Sr4Pt (P2/m)

This crystal was built from Ba4Pt (P2/m) by replacing Ba by Sr.

Method
Our DFT code relaxed the cell in PBEsol, with our DFT code's soft PAW datasets, plane waves to 420 eV, Gaussian smearing of 0.1 eV. A copy was also relaxed with the hybrid HSE06 (our DFT code), the machine-learned potential PET-OMat-S and r2SCAN (our DFT code).

Computing times, on virtual CPUs of a shared Intel Xeon server
Method | k-points | One run
PBEsol (our DFT code) | 5×8×5 | 81 s on 1 CPU
r2SCAN (our DFT code) | 5×8×5 | 75 s on 1 CPU
HSE06 (our DFT code) | 4×7×4 | 2 min on 2 CPUs
HISS (our DFT code) | 4×7×4 | 2.8 min on 2 CPUs
PET-OMat-S | n/a | under 1 s on 1 CPU
One run is the wall time to compute the 5-atom cell from scratch, at fixed geometry with those k-points, plus any analysis of its bands, orbitals and charges, which differs between methods.

HSE06 tends to make a metal's bands too wide and its moments too large, so a GGA is often nearer to measurement. The density of states is a broadened average over interpolated bands, and can be 20% or more from the value at the Fermi level itself.

Properties
Property | PBEsol | HSE06 | PET-OMat-S | r2SCAN
Formation energy (eV/atom) | −0.398 | −0.448 | −0.425 | −0.462
Volume per atom (Å³) | 43.62 | 46.77 | 46.19 | 46.27
Bulk modulus (GPa) | 16 | n/a | 14 | 16
Density of states at E_F (states/eV per atom) | 0.66 | 0.61 | n/a | 0.68
Shear modulus (GPa) | 8 | n/a | 8 | 8
Debye temperature from elasticity (K) | 133 | n/a | 132 | 131
Highest phonon at Γ (cm⁻¹) | 138 | 131 | 128 | 135

It has no band gap in PBEsol. It has none in HSE06 or HISS either. GAM in the program VASP disagrees on the formation energy, giving −0.260 eV/atom.

Stability
At 0 K, PBEsol finds no imaginary vibration at the zone centre.

Structure
The crystal is monoclinic (P2/m). Its primitive cell in POSCAR format:
Sr4Pt
1.0
6.958 0 -0.0384
0 4.3741 0
-0.0888 0 7.1659
Sr Pt
4 1
Direct
0.2548 0 0.6819
0.7452 0 0.3181
0.229 0.5 0.1713
0.771 0.5 0.8287
0 0 0